Relaxed structures: CdTe

A uniaxial stress strained CdTe along [110]. Positive strain is tensile. The atoms and the rest of the lattice relaxed, so that the only stress is the imposed one.

CdTe (Fm-3m), -0.75% uniaxial strain along [110], relaxed in r2SCAN (VASP):
{"group": "Immm", "cell": {"a": 4.27, "b": 4.318, "c": 6.094}, "sites": [["Cd", "2a", 0, 0, 0], ["Te", "2c", 0, 0, 0.5]]}

CdTe (Fm-3m), -0.75% uniaxial strain along [110], relaxed in PBEsol (VASP):
{"group": "Immm", "cell": {"a": 4.213, "b": 4.263, "c": 6.009}, "sites": [["Cd", "2a", 0, 0, 0], ["Te", "2c", 0, 0, 0.5]]}

CdTe (Fm-3m), -1.5% uniaxial strain along [110], relaxed in r2SCAN (VASP):
{"group": "Immm", "cell": {"a": 4.238, "b": 4.333, "c": 6.103}, "sites": [["Cd", "2a", 0, 0, 0], ["Te", "2c", 0, 0, 0.5]]}

CdTe (Fm-3m), -1.5% uniaxial strain along [110], relaxed in PBEsol (VASP):
{"group": "Immm", "cell": {"a": 4.181, "b": 4.282, "c": 6.016}, "sites": [["Cd", "2a", 0, 0, 0], ["Te", "2c", 0, 0, 0.5]]}

CdTe (Fm-3m), -2.25% uniaxial strain along [110], relaxed in r2SCAN (VASP):
{"group": "Immm", "cell": {"a": 4.206, "b": 4.349, "c": 6.113}, "sites": [["Cd", "2a", 0, 0, 0], ["Te", "2c", 0, 0, 0.5]]}

CdTe (Fm-3m), -2.25% uniaxial strain along [110], relaxed in PBEsol (VASP):
{"group": "Immm", "cell": {"a": 4.149, "b": 4.301, "c": 6.022}, "sites": [["Cd", "2a", 0, 0, 0], ["Te", "2c", 0, 0, 0.5]]}

CdTe (Fm-3m), -2.25% uniaxial strain along [110], other dimensions held, relaxed in r2SCAN (VASP):
{"group": "Immm", "cell": {"a": 4.206, "b": 4.302, "c": 6.084}, "sites": [["Cd", "2a", 0, 0, 0], ["Te", "2c", 0, 0, 0.5]]}

CdTe (Fm-3m), -2.25% uniaxial strain along [110], other dimensions held, relaxed in PBEsol (VASP):
{"group": "Immm", "cell": {"a": 4.149, "b": 4.245, "c": 6.003}, "sites": [["Cd", "2a", 0, 0, 0], ["Te", "2c", 0, 0, 0.5]]}
